Relaxed structures: MgBeSi2As4

Biaxial strain was applied to MgBeSi2As4 in the (001) plane. Positive strain is tensile. The atoms and the rest of the lattice relaxed, so that the only stress is the imposed one.

MgBeSi2As4 (I-4), relaxed in HSE06 (VASP):
{"group": "I-4", "cell": {"a": 5.565, "c": 10.871}, "sites": [["As", "8g", 0.2294, 0.2409, 0.6338], ["Be", "2d", 0, 0.5, 0.75], ["Mg", "2a", 0, 0, 0], ["Si", "2b", 0, 0, 0.5], ["Si", "2c", 0, 0.5, 0.25]]}

MgBeSi2As4 (I-4), relaxed in PBEsol (GPAW):
{"group": "I-4", "cell": {"a": 5.57, "c": 10.888}, "sites": [["As", "8g", 0.2286, 0.2427, 0.6342], ["Be", "2d", 0, 0.5, 0.75], ["Mg", "2a", 0, 0, 0], ["Si", "2b", 0, 0, 0.5], ["Si", "2c", 0, 0.5, 0.25]]}

MgBeSi2As4 (I-4), relaxed in LDA (VASP):
{"group": "I-4", "cell": {"a": 5.526, "c": 10.824}, "sites": [["As", "8g", 0.2283, 0.244, 0.6342], ["Be", "2d", 0, 0.5, 0.75], ["Mg", "2a", 0, 0, 0], ["Si", "2b", 0, 0, 0.5], ["Si", "2c", 0, 0.5, 0.25]]}

MgBeSi2As4 (I-4), relaxed in LAK (VASP):
{"group": "I-4", "cell": {"a": 5.623, "c": 11.005}, "sites": [["As", "8g", 0.2309, 0.2412, 0.633], ["Be", "2d", 0, 0.5, 0.75], ["Mg", "2a", 0, 0, 0], ["Si", "2b", 0, 0, 0.5], ["Si", "2c", 0, 0.5, 0.25]]}

MgBeSi2As4 (I-4), relaxed in mBEEF (VASP):
{"group": "I-4", "cell": {"a": 5.561, "c": 10.877}, "sites": [["As", "8g", 0.2299, 0.2407, 0.6335], ["Be", "2d", 0, 0.5, 0.75], ["Mg", "2a", 0, 0, 0], ["Si", "2b", 0, 0, 0.5], ["Si", "2c", 0, 0.5, 0.25]]}

MgBeSi2As4 (I-4), relaxed in MN15 (VASP):
{"group": "I-4", "cell": {"a": 5.562, "c": 10.794}, "sites": [["As", "8g", 0.2298, 0.2368, 0.6336], ["Be", "2d", 0, 0.5, 0.75], ["Mg", "2a", 0, 0, 0], ["Si", "2b", 0, 0, 0.5], ["Si", "2c", 0, 0.5, 0.25]]}

MgBeSi2As4 (I-4), -1% biaxial strain in the (001) plane, relaxed in HSE06 (VASP):
{"group": "I-4", "cell": {"a": 5.51, "c": 10.973}, "sites": [["As", "8g", 0.2291, 0.242, 0.6339], ["Be", "2d", 0, 0.5, 0.75], ["Mg", "2a", 0, 0, 0], ["Si", "2b", 0, 0, 0.5], ["Si", "2c", 0, 0.5, 0.25]]}

MgBeSi2As4 (I-4), -1% biaxial strain in the (001) plane, relaxed in PBEsol (GPAW):
{"group": "I-4", "cell": {"a": 5.515, "c": 10.997}, "sites": [["As", "8g", 0.2284, 0.2437, 0.6343], ["Be", "2d", 0, 0.5, 0.75], ["Mg", "2a", 0, 0, 0], ["Si", "2b", 0, 0, 0.5], ["Si", "2c", 0, 0.5, 0.25]]}

MgBeSi2As4 (I-4), -1% biaxial strain in the (001) plane, relaxed in r2SCAN (VASP):
{"group": "I-4", "cell": {"a": 5.522, "c": 10.986}, "sites": [["As", "8g", 0.2299, 0.2419, 0.6336], ["Be", "2d", 0, 0.5, 0.75], ["Mg", "2a", 0, 0, 0], ["Si", "2b", 0, 0, 0.5], ["Si", "2c", 0, 0.5, 0.25]]}

MgBeSi2As4 (I-4), -1% biaxial strain in the (001) plane, relaxed in LDA (VASP):
{"group": "I-4", "cell": {"a": 5.47, "c": 10.932}, "sites": [["As", "8g", 0.2281, 0.245, 0.6343], ["Be", "2d", 0, 0.5, 0.75], ["Mg", "2a", 0, 0, 0], ["Si", "2b", 0, 0, 0.5], ["Si", "2c", 0, 0.5, 0.25]]}

MgBeSi2As4 (I-4), -1% biaxial strain in the (001) plane, relaxed in LAK (VASP):
{"group": "I-4", "cell": {"a": 5.567, "c": 11.098}, "sites": [["As", "8g", 0.2306, 0.2423, 0.6332], ["Be", "2d", 0, 0.5, 0.75], ["Mg", "2a", 0, 0, 0], ["Si", "2b", 0, 0, 0.5], ["Si", "2c", 0, 0.5, 0.25]]}

MgBeSi2As4 (I-4), -1% biaxial strain in the (001) plane, relaxed in mBEEF (VASP):
{"group": "I-4", "cell": {"a": 5.506, "c": 10.974}, "sites": [["As", "8g", 0.2297, 0.2417, 0.6337], ["Be", "2d", 0, 0.5, 0.75], ["Mg", "2a", 0, 0, 0], ["Si", "2b", 0, 0, 0.5], ["Si", "2c", 0, 0.5, 0.25]]}

MgBeSi2As4 (I-4), -1% biaxial strain in the (001) plane, relaxed in MN15 (VASP):
{"group": "I-4", "cell": {"a": 5.506, "c": 10.903}, "sites": [["As", "8g", 0.2296, 0.2378, 0.6337], ["Be", "2d", 0, 0.5, 0.75], ["Mg", "2a", 0, 0, 0], ["Si", "2b", 0, 0, 0.5], ["Si", "2c", 0, 0.5, 0.25]]}

MgBeSi2As4 (I-4), -2% biaxial strain in the (001) plane, relaxed in HSE06 (VASP):
{"group": "I-4", "cell": {"a": 5.454, "c": 11.072}, "sites": [["As", "8g", 0.2289, 0.2431, 0.634], ["Be", "2d", 0, 0.5, 0.75], ["Mg", "2a", 0, 0, 0], ["Si", "2b", 0, 0, 0.5], ["Si", "2c", 0, 0.5, 0.25]]}

MgBeSi2As4 (I-4), -2% biaxial strain in the (001) plane, relaxed in PBEsol (GPAW):
{"group": "I-4", "cell": {"a": 5.459, "c": 11.103}, "sites": [["As", "8g", 0.2282, 0.2448, 0.6343], ["Be", "2d", 0, 0.5, 0.75], ["Mg", "2a", 0, 0, 0], ["Si", "2b", 0, 0, 0.5], ["Si", "2c", 0, 0.5, 0.25]]}

MgBeSi2As4 (I-4), -2% biaxial strain in the (001) plane, relaxed in r2SCAN (VASP):
{"group": "I-4", "cell": {"a": 5.467, "c": 11.086}, "sites": [["As", "8g", 0.2297, 0.243, 0.6337], ["Be", "2d", 0, 0.5, 0.75], ["Mg", "2a", 0, 0, 0], ["Si", "2b", 0, 0, 0.5], ["Si", "2c", 0, 0.5, 0.25]]}

MgBeSi2As4 (I-4), -2% biaxial strain in the (001) plane, relaxed in LDA (VASP):
{"group": "I-4", "cell": {"a": 5.415, "c": 11.038}, "sites": [["As", "8g", 0.2279, 0.246, 0.6344], ["Be", "2d", 0, 0.5, 0.75], ["Mg", "2a", 0, 0, 0], ["Si", "2b", 0, 0, 0.5], ["Si", "2c", 0, 0.5, 0.25]]}

MgBeSi2As4 (I-4), -2% biaxial strain in the (001) plane, relaxed in LAK (VASP):
{"group": "I-4", "cell": {"a": 5.51, "c": 11.19}, "sites": [["As", "8g", 0.2304, 0.2434, 0.6333], ["Be", "2d", 0, 0.5, 0.75], ["Mg", "2a", 0, 0, 0], ["Si", "2b", 0, 0, 0.5], ["Si", "2c", 0, 0.5, 0.25]]}

MgBeSi2As4 (I-4), -2% biaxial strain in the (001) plane, relaxed in mBEEF (VASP):
{"group": "I-4", "cell": {"a": 5.45, "c": 11.068}, "sites": [["As", "8g", 0.2294, 0.2428, 0.6338], ["Be", "2d", 0, 0.5, 0.75], ["Mg", "2a", 0, 0, 0], ["Si", "2b", 0, 0, 0.5], ["Si", "2c", 0, 0.5, 0.25]]}

MgBeSi2As4 (I-4), -2% biaxial strain in the (001) plane, relaxed in MN15 (VASP):
{"group": "I-4", "cell": {"a": 5.45, "c": 11.01}, "sites": [["As", "8g", 0.2293, 0.239, 0.6338], ["Be", "2d", 0, 0.5, 0.75], ["Mg", "2a", 0, 0, 0], ["Si", "2b", 0, 0, 0.5], ["Si", "2c", 0, 0.5, 0.25]]}

MgBeSi2As4 (I-4), -3% biaxial strain in the (001) plane, relaxed in HSE06 (VASP):
{"group": "I-4", "cell": {"a": 5.398, "c": 11.169}, "sites": [["As", "8g", 0.2287, 0.2441, 0.6342], ["Be", "2d", 0, 0.5, 0.75], ["Mg", "2a", 0, 0, 0], ["Si", "2b", 0, 0, 0.5], ["Si", "2c", 0, 0.5, 0.25]]}

MgBeSi2As4 (I-4), -3% biaxial strain in the (001) plane, relaxed in PBEsol (GPAW):
{"group": "I-4", "cell": {"a": 5.403, "c": 11.208}, "sites": [["As", "8g", 0.228, 0.2458, 0.6344], ["Be", "2d", 0, 0.5, 0.75], ["Mg", "2a", 0, 0, 0], ["Si", "2b", 0, 0, 0.5], ["Si", "2c", 0, 0.5, 0.25]]}

MgBeSi2As4 (I-4), -3% biaxial strain in the (001) plane, relaxed in r2SCAN (VASP):
{"group": "I-4", "cell": {"a": 5.411, "c": 11.185}, "sites": [["As", "8g", 0.2295, 0.244, 0.6339], ["Be", "2d", 0, 0.5, 0.75], ["Mg", "2a", 0, 0, 0], ["Si", "2b", 0, 0, 0.5], ["Si", "2c", 0, 0.5, 0.25]]}

MgBeSi2As4 (I-4), -3% biaxial strain in the (001) plane, relaxed in LDA (VASP):
{"group": "I-4", "cell": {"a": 5.36, "c": 11.142}, "sites": [["As", "8g", 0.2277, 0.2471, 0.6345], ["Be", "2d", 0, 0.5, 0.75], ["Mg", "2a", 0, 0, 0], ["Si", "2b", 0, 0, 0.5], ["Si", "2c", 0, 0.5, 0.25]]}

MgBeSi2As4 (I-4), -3% biaxial strain in the (001) plane, relaxed in LAK (VASP):
{"group": "I-4", "cell": {"a": 5.454, "c": 11.281}, "sites": [["As", "8g", 0.2302, 0.2444, 0.6335], ["Be", "2d", 0, 0.5, 0.75], ["Mg", "2a", 0, 0, 0], ["Si", "2b", 0, 0, 0.5], ["Si", "2c", 0, 0.5, 0.25]]}

MgBeSi2As4 (I-4), -3% biaxial strain in the (001) plane, relaxed in mBEEF (VASP):
{"group": "I-4", "cell": {"a": 5.394, "c": 11.162}, "sites": [["As", "8g", 0.2292, 0.2438, 0.6339], ["Be", "2d", 0, 0.5, 0.75], ["Mg", "2a", 0, 0, 0], ["Si", "2b", 0, 0, 0.5], ["Si", "2c", 0, 0.5, 0.25]]}

MgBeSi2As4 (I-4), -3% biaxial strain in the (001) plane, relaxed in MN15 (VASP):
{"group": "I-4", "cell": {"a": 5.395, "c": 11.114}, "sites": [["As", "8g", 0.2292, 0.24, 0.6339], ["Be", "2d", 0, 0.5, 0.75], ["Mg", "2a", 0, 0, 0], ["Si", "2b", 0, 0, 0.5], ["Si", "2c", 0, 0.5, 0.25]]}

MgBeSi2As4 (I-4), -3% biaxial strain in the (001) plane, other dimensions held, relaxed in HSE06 (VASP):
{"group": "I-4", "cell": {"a": 5.398, "c": 10.871}, "sites": [["As", "8g", 0.2283, 0.2442, 0.6343], ["Be", "2d", 0, 0.5, 0.75], ["Mg", "2a", 0, 0, 0], ["Si", "2b", 0, 0, 0.5], ["Si", "2c", 0, 0.5, 0.25]]}

MgBeSi2As4 (I-4), -3% biaxial strain in the (001) plane, other dimensions held, relaxed in PBEsol (GPAW):
{"group": "I-4", "cell": {"a": 5.403, "c": 10.888}, "sites": [["As", "8g", 0.2276, 0.2459, 0.6346], ["Be", "2d", 0, 0.5, 0.75], ["Mg", "2a", 0, 0, 0], ["Si", "2b", 0, 0, 0.5], ["Si", "2c", 0, 0.5, 0.25]]}

MgBeSi2As4 (I-4), -3% biaxial strain in the (001) plane, other dimensions held, relaxed in r2SCAN (VASP):
{"group": "I-4", "cell": {"a": 5.411, "c": 10.883}, "sites": [["As", "8g", 0.229, 0.2441, 0.634], ["Be", "2d", 0, 0.5, 0.75], ["Mg", "2a", 0, 0, 0], ["Si", "2b", 0, 0, 0.5], ["Si", "2c", 0, 0.5, 0.25]]}

MgBeSi2As4 (I-4), -3% biaxial strain in the (001) plane, other dimensions held, relaxed in LDA (VASP):
{"group": "I-4", "cell": {"a": 5.36, "c": 10.824}, "sites": [["As", "8g", 0.2273, 0.2471, 0.6347], ["Be", "2d", 0, 0.5, 0.75], ["Mg", "2a", 0, 0, 0], ["Si", "2b", 0, 0, 0.5], ["Si", "2c", 0, 0.5, 0.25]]}

MgBeSi2As4 (I-4), -3% biaxial strain in the (001) plane, other dimensions held, relaxed in LAK (VASP):
{"group": "I-4", "cell": {"a": 5.454, "c": 11.005}, "sites": [["As", "8g", 0.2297, 0.2444, 0.6336], ["Be", "2d", 0, 0.5, 0.75], ["Mg", "2a", 0, 0, 0], ["Si", "2b", 0, 0, 0.5], ["Si", "2c", 0, 0.5, 0.25]]}

MgBeSi2As4 (I-4), -3% biaxial strain in the (001) plane, other dimensions held, relaxed in mBEEF (VASP):
{"group": "I-4", "cell": {"a": 5.394, "c": 10.877}, "sites": [["As", "8g", 0.2288, 0.2439, 0.6341], ["Be", "2d", 0, 0.5, 0.75], ["Mg", "2a", 0, 0, 0], ["Si", "2b", 0, 0, 0.5], ["Si", "2c", 0, 0.5, 0.25]]}

MgBeSi2As4 (I-4), -3% biaxial strain in the (001) plane, other dimensions held, relaxed in MN15 (VASP):
{"group": "I-4", "cell": {"a": 5.395, "c": 10.792}, "sites": [["As", "8g", 0.2287, 0.2404, 0.6341], ["Be", "2d", 0, 0.5, 0.75], ["Mg", "2a", 0, 0, 0], ["Si", "2b", 0, 0, 0.5], ["Si", "2c", 0, 0.5, 0.25]]}
